Crystal record: Zr3Rh2Pt (P4/mmm)

This crystal was derived from Sc3Rh2Pt (P4/mmm) by replacing Sc by Zr.

Method
We optimised the atoms and lattice with plane-wave r2SCAN in our DFT code, keeping the symmetry. For comparison we relaxed it with the hybrid HSE06 (our DFT code), PBEsol (our DFT code) and the machine-learned potential PET-OMAD-S.

Computing times, on virtual CPUs of a shared AMD EPYC server
Method | k-points | One run
r2SCAN (our DFT code) | 11×11×4 | 34 s on 1 CPU
PBEsol (our DFT code) | 11×11×4 | 32 s on 1 CPU
r2SCAN+SOC (our DFT code) | 11×11×4 | 76 s on 1 CPU
MS-PBEl (VASP) | 11×11×4 | not given
HSE06 (our DFT code) | 9×9×3 | 31 s on 4 CPUs
PET-OMAD-S | n/a | under 1 s on 1 CPU
PBEsol+DMFT (w2dynamics) | 12×12×4 | not given
One run is the wall time to compute the 6-atom cell from scratch, at fixed geometry with those k-points, plus any analysis of its bands, orbitals and charges, which differs between methods. DMFT's k-points and times are for primitive cells, which can have fewer atoms, and one run covers its bands and all the iterations of its loop.

A machine-learned potential finds that this structure, once disturbed, distorts and gains at least 6 meV per atom. r2SCAN: This metal's shear constants change too much with the k-mesh or smearing to give. HSE06 tends to make a metal's bands too wide and its moments too large, so a GGA is often nearer to measurement. The density of states is a broadened average over interpolated bands, and can be 20% or more from the value at the Fermi level itself.

Structure
The crystal is tetragonal (P4/mmm). Its primitive cell in fractional coordinates:
a, b, c = 3.274, 3.274, 10.073 Å; α, β, γ = 90°, 90°, 90°
Zr 0 0 0
Zr 0 0 0.3276
Zr 0 0 0.6724
Rh 0.5 0.5 0.1616
Rh 0.5 0.5 0.8384
Pt 0.5 0.5 0.5

Properties
Formation energy (eV/atom): r2SCAN gives −0.857, HSE06 gives −0.945, PBEsol gives −0.799, PET-OMAD-S gives −0.803
Volume per atom (Å³): r2SCAN gives 18.00, HSE06 gives 17.86, PBEsol gives 17.55, PET-OMAD-S gives 17.52
Bulk modulus (GPa): r2SCAN gives 174, HSE06 gives 176
Density of states at E_F (states/eV per atom): r2SCAN gives 0.98, HSE06 gives 0.70, PBEsol gives 1.05
Highest phonon at Γ (cm⁻¹): PBEsol gives 192, PET-OMAD-S gives 194

It has no band gap in r2SCAN, and the states at the Fermi level are mainly Zr d and Rh d. It has none in HSE06 either. Dynamical mean-field theory (PBEsol+DMFT in w2dynamics; U = 4.5 eV and J = 0.67 eV on Rh d) describes the paramagnet at 600 K. Such results depend on U and J. The paramagnet is a Fermi liquid. It has a mass enhancement of 1.0 and no large unscreened d moment.

Stability
At 0 K, HSE06 finds a vibration that is very soft or unstable.